Crystal record: TiSnSe4 (P2221)

TiSnSe4 was derived from SnS2 (I-42d) by replacing S by Se, then making a 2 + 2 superlattice of Sn and Ti (001) planes.

Structure relaxed by PBEsol in the program ABINIT. Also run on that structure: the hybrid PBE0 (VASP) and LAK (VASP). Relaxed separately: the machine-learned potential SevenNet-l3i5.

Computing times, on virtual CPUs of a shared server
Method | k-points | One run
PBEsol (ABINIT) | 5×5×3 | 3.7 min on 16 CPUs
LAK (VASP) | 5×5×3 | not given
PBE0 (VASP) | 3×3×2 | not given
SevenNet-l3i5 | n/a | under 1 s on 1 CPU
One run is the wall time to compute the 12-atom cell from scratch, at fixed geometry with those k-points, plus any analysis of its bands, orbitals and charges, which differs between methods.

The PBE0 k-mesh misses a band edge, which was reached by a step of 0.09 eV along the PBEsol bands.

The crystal is orthorhombic, P2221 (No. 17), with a = 5.711 Å, b = 10.402 Å, c = 5.687 Å. Its sites are Se 4e (0.267, 0.7645, 0.020), 2a (0.766, 0, 0), 2b (0.720, 1/2, 0); Ti 2d (1/2, 0.1133, 1/4); Sn 2c (0, 0.3662, 1/4). Ti has 4 Se at 2.39 Å; Sn has 4 Se at 2.55 to 2.56 Å.

At 0 K, SevenNet-l3i5 finds no imaginary vibration in a supercell of 48 atoms.

Property | Method and value
Band gap (eV) | PBEsol gives 0.71, PBE0 gives 2.27, LAK gives 1.26
Formation energy (eV/atom) | PBEsol gives −0.527, SevenNet-l3i5 gives −0.609
Volume per atom (Å³) | PBEsol gives 28.15, SevenNet-l3i5 gives 32.91
Bulk modulus (GPa) | SevenNet-l3i5 gives 10
Harmonic-mean electron mass (m_e) | LAK gives 0.596
Harmonic-mean hole mass (m_e) | LAK gives 1.18

In PBEsol the gap is indirect; the valence edge is mainly Se p; the conduction edge is mainly Ti d and Se p. Local-orbital PBE in the program GPAW disagrees on the harmonic-mean electron mass, giving 0.415 m_e.